Relaxed structures: LiLa2SbO6

Films of LiLa2SbO6 with (010) faces were cut to different thicknesses. Each has the bulk's composition, and bare surfaces. The in-plane lattice was held at the bulk's, and all atoms relaxed.

LiLa2SbO6 (P21/c), relaxed in HSE06:
{"group": "P2_1/c", "cell": {"a": 5.607, "b": 5.773, "c": 9.714, "beta": 124.91}, "sites": [["La", "4e", 0.2364, 0.5513, 0.249], ["Li", "2a", 0, 0, 0], ["O", "4e", 0.1695, 0.6919, 0.9534], ["O", "4e", 0.2589, 0.218, 0.9477], ["O", "4e", 0.3548, 0.5309, 0.7611], ["Sb", "2d", 0.5, 0, 0.5]]}

LiLa2SbO6 (P21/c), relaxed in PBEsol:
{"group": "P2_1/c", "cell": {"a": 5.59, "b": 5.735, "c": 9.681, "beta": 124.93}, "sites": [["La", "4e", 0.2365, 0.5496, 0.2489], ["Li", "2a", 0, 0, 0], ["O", "4e", 0.1674, 0.6961, 0.9533], ["O", "4e", 0.255, 0.2156, 0.9486], ["O", "4e", 0.3509, 0.5289, 0.7581], ["Sb", "2d", 0.5, 0, 0.5]]}

The (010) surface of LiLa2SbO6 (P21/c), 5.7 Å film, relaxed in HSE06:
20
Lattice="5.607 -0.0001 0 -0.0464 7.9658 0 0 0 18.3406" pbc="T T F"
O 1.24 0.152 6.648
O 0.882 3.828 6.888
La 0.156 5.829 7.26
O 3.287 1.924 7.599
Sb 2.702 0.099 7.884
La 0.049 2.003 7.854
Li 2.611 3.814 7.947
O 2.324 6.111 8.03
O 4.465 7.628 8.397
O 4.503 4.458 8.849
O 1.723 0.475 9.491
O 1.685 3.645 9.943
O 5.151 2.128 10.31
Li 5.391 7.797 10.393
Sb 5.482 4.082 10.457
La 2.83 5.986 10.487
O 0.46 5.907 10.742
La 2.983 1.846 11.081
O 3.662 7.81 11.452
O 4.02 4.134 11.693

The (010) surface of LiLa2SbO6 (P21/c), 5.7 Å film, relaxed in PBEsol:
20
Lattice="5.5896 -0.0001 0 -0.0462 7.9375 0 0 0 18.3406" pbc="T T F"
O 1.19 0.161 6.663
O 0.859 3.822 6.893
La 0.135 5.81 7.306
O 3.286 1.933 7.627
Sb 2.701 0.09 7.868
La 0.074 2.01 7.901
Li 2.608 3.84 7.933
O 2.365 6.05 7.959
O 4.46 7.598 8.487
O 4.472 4.403 8.847
O 1.7 0.434 9.493
O 1.689 3.63 9.853
O 5.183 2.081 10.381
La 2.846 5.979 10.439
Li 5.38 7.808 10.408
Sb 5.472 4.059 10.473
O 0.468 5.902 10.714
La 2.953 1.842 11.034
O 3.631 7.791 11.448
O 3.962 4.13 11.677

The (010) surface of LiLa2SbO6 (P21/c), 5.7 Å film, relaxed in r2SCAN:
20
Lattice="5.6245 0.0044 0 -0.0401 7.9802 0 0 0 18.3406" pbc="T T F"
O 1.22 0.165 6.658
O 0.874 3.846 6.88
La 0.147 5.842 7.301
O 3.284 1.936 7.643
Sb 2.716 0.092 7.869
La 0.068 2.023 7.879
Li 2.629 3.853 7.939
O 2.391 6.102 7.958
O 4.479 7.656 8.474
O 4.509 4.414 8.853
O 1.717 0.422 9.488
O 1.687 3.663 9.866
O 5.223 2.115 10.383
Li 5.421 7.845 10.401
Sb 5.508 4.084 10.472
La 2.86 6.016 10.462
O 0.452 5.924 10.698
La 2.979 1.854 11.039
O 3.666 7.838 11.461
O 4.013 4.157 11.683

The (010) surface of LiLa2SbO6 (P21/c), 8.6 Å film, relaxed in HSE06:
30
Lattice="5.607 -0.0001 0 -0.0464 7.9658 0 0 0 21.2081" pbc="T T F"
O 0.966 0.191 6.712
O 0.551 3.826 6.704
La 5.546 5.827 7.253
O 3.093 1.916 7.469
Li 2.28 3.755 7.655
Sb 2.525 0.101 7.814
O 2.251 6.083 7.769
La 5.43 2.061 7.853
O 4.251 7.625 8.461
O 4.55 4.517 8.992
O 1.698 0.352 9.529
O 1.61 3.662 9.535
La 2.861 5.907 10.205
O 5.012 2.108 10.313
Li 0 0 10.604
Sb -0.023 3.983 10.604
O 0.549 5.858 10.895
La 2.699 2.058 11.003
O 3.951 4.304 11.673
O 3.862 7.614 11.679
O 1.011 3.449 12.216
O 1.31 0.341 12.747
O 3.31 1.882 13.439
La 0.131 5.905 13.355
Sb 3.036 7.865 13.394
Li 3.281 4.211 13.553
O 2.467 6.05 13.739
La 0.015 2.139 13.955
O 5.01 4.139 14.504
O 4.595 7.775 14.496

The (010) surface of LiLa2SbO6 (P21/c), 8.6 Å film, relaxed in PBEsol:
30
Lattice="5.5896 -0.0001 0 -0.0462 7.9375 0 0 0 21.2081" pbc="T T F"
O 0.983 0.17 6.733
O 0.596 3.814 6.756
La -0.022 5.794 7.342
O 3.158 1.914 7.484
Li 2.374 3.779 7.671
Sb 2.577 0.09 7.818
O 2.324 6.025 7.774
La 5.493 2.045 7.908
O 4.293 7.587 8.566
O 4.48 4.419 8.982
O 1.699 0.358 9.526
O 1.61 3.638 9.513
La 2.855 5.894 10.225
O 5.032 2.059 10.402
Li 0 0 10.604
Sb -0.023 3.969 10.604
O 0.512 5.878 10.806
La 2.688 2.044 10.983
O 3.933 4.3 11.695
O 3.845 7.579 11.682
O 1.063 3.518 12.226
O 1.251 0.351 12.642
La 0.05 5.893 13.3
O 3.219 1.913 13.435
Sb 2.966 7.848 13.39
Li 3.169 4.159 13.537
O 2.385 6.023 13.724
La 5.566 2.143 13.866
O 4.948 4.124 14.452
O 4.561 7.767 14.476

The (010) surface of LiLa2SbO6 (P21/c), 8.6 Å film, relaxed in r2SCAN:
30
Lattice="5.6245 0.0044 0 -0.0401 7.9802 0 0 0 21.2081" pbc="T T F"
O 1.006 0.175 6.722
O 0.596 3.838 6.732
La -0.02 5.825 7.332
O 3.144 1.921 7.509
Li 2.371 3.79 7.671
Sb 2.585 0.09 7.815
O 2.342 6.077 7.772
La 5.513 2.061 7.883
O 4.309 7.649 8.54
O 4.516 4.443 8.994
O 1.709 0.344 9.517
O 1.603 3.671 9.509
La 2.87 5.925 10.242
O 5.081 2.088 10.402
Li 0 0 10.604
Sb -0.02 3.99 10.604
O 0.504 5.896 10.807
La 2.714 2.06 10.966
O 3.981 4.314 11.7
O 3.876 7.641 11.691
O 1.068 3.542 12.214
O 1.276 0.336 12.669
La 0.072 5.923 13.326
O 3.243 1.907 13.436
Sb 3 7.895 13.393
Li 3.213 4.194 13.538
O 2.441 6.063 13.699
La 5.604 2.159 13.876
O 4.988 4.147 14.476
O 4.578 7.81 14.486

The (010) surface of LiLa2SbO6 (P21/c), 11.5 Å film, relaxed in HSE06:
40
Lattice="5.607 -0.0001 0 -0.0464 7.9658 0 0 0 24.0757" pbc="T T F"
O 1.059 0.174 6.684
O 0.654 3.824 6.707
La 0.045 5.816 7.299
O 3.208 1.904 7.421
Li 2.4 3.774 7.629
O 2.386 6.071 7.724
Sb 2.639 0.088 7.757
La 5.542 2.05 7.834
O 4.346 7.63 8.471
O 4.606 4.457 8.984
O 1.808 0.357 9.463
O 1.698 3.662 9.525
La 2.954 5.94 10.199
O 5.126 2.089 10.336
Sb 0.065 3.973 10.589
Li 0.182 0.085 10.655
O 0.594 5.881 10.773
La 2.804 2.029 10.941
O 4.058 4.363 11.682
O 3.871 7.524 11.829
O 1.091 3.541 12.247
O 1.278 0.38 12.394
La -0.023 6.012 13.134
O 3.421 1.898 13.303
Li 2.962 4.068 13.421
Sb 2.845 7.955 13.487
O 2.3 6.072 13.739
La 0.173 1.957 13.877
O 4.588 4.34 14.612
O 4.478 7.645 14.55
O 1.826 0.475 15.092
O 1.566 3.647 15.605
La 2.716 6.033 16.241
Sb 5.419 4.071 16.318
O 5.213 2.088 16.352
Li 5.18 7.757 16.446
O 0.381 5.887 16.655
La 2.872 1.833 16.776
O 3.839 4.157 17.392
O 3.434 7.807 17.369

The (010) surface of LiLa2SbO6 (P21/c), 11.5 Å film, relaxed in PBEsol:
40
Lattice="5.5896 -0.0001 0 -0.0462 7.9375 0 0 0 24.0757" pbc="T T F"
O 1.054 0.161 6.714
O 0.676 3.822 6.767
O 3.239 1.913 7.45
La 0.059 5.794 7.384
Li 2.465 3.796 7.681
Sb 2.66 0.088 7.784
O 2.42 6.024 7.758
La 5.572 2.042 7.885
O 4.362 7.599 8.578
O 4.527 4.395 8.986
O 1.778 0.365 9.486
O 1.681 3.645 9.526
La 2.925 5.927 10.231
O 5.102 2.053 10.384
Li 0.12 0.071 10.625
Sb 0.04 3.956 10.6
O 0.549 5.889 10.736
La 2.776 2.025 10.947
O 4.016 4.352 11.71
O 3.87 7.521 11.814
O 1.098 3.552 12.262
O 1.244 0.383 12.365
La 5.547 5.993 13.128
O 3.367 1.92 13.339
Li 2.892 4.039 13.451
Sb 2.811 7.925 13.476
O 2.284 6.022 13.691
La 0.154 1.958 13.844
O 4.55 4.333 14.589
O 4.453 7.614 14.55
O 1.755 0.426 15.089
O 1.59 3.63 15.497
La 2.754 6.01 16.19
O 5.237 2.056 16.318
Sb 5.432 4.057 16.292
Li 5.236 7.765 16.395
O 0.421 5.882 16.626
La 2.877 1.825 16.691
O 3.448 7.791 17.309
O 3.826 4.13 17.362

The (010) surface of LiLa2SbO6 (P21/c), 11.5 Å film, relaxed in r2SCAN:
40
Lattice="5.6245 0.0044 0 -0.0401 7.9802 0 0 0 24.0757" pbc="T T F"
O 1.079 0.164 6.697
O 0.68 3.844 6.742
La 0.064 5.824 7.374
O 3.233 1.918 7.464
Li 2.464 3.805 7.664
O 2.442 6.078 7.748
Sb 2.67 0.088 7.773
La 5.599 2.055 7.862
O 4.38 7.659 8.552
O 4.568 4.415 8.997
O 1.788 0.357 9.466
O 1.679 3.671 9.517
La 2.945 5.96 10.243
O 5.159 2.081 10.398
Li 0.138 0.076 10.635
Sb 0.049 3.98 10.599
O 0.546 5.908 10.733
La 2.807 2.037 10.927
O 4.067 4.367 11.711
O 3.902 7.574 11.827
O 1.11 3.582 12.249
O 1.275 0.375 12.365
La -0.025 6.025 13.149
O 3.379 1.92 13.342
Li 2.931 4.069 13.441
Sb 2.841 7.972 13.477
O 2.327 6.069 13.678
La 0.153 1.967 13.833
O 4.58 4.35 14.61
O 4.471 7.663 14.559
O 1.775 0.422 15.079
O 1.588 3.666 15.523
La 2.767 6.043 16.214
O 5.275 2.09 16.328
Sb 5.463 4.08 16.302
Li 5.256 7.797 16.411
O 0.4 5.905 16.611
La 2.897 1.836 16.701
O 3.472 7.836 17.334
O 3.871 4.156 17.378
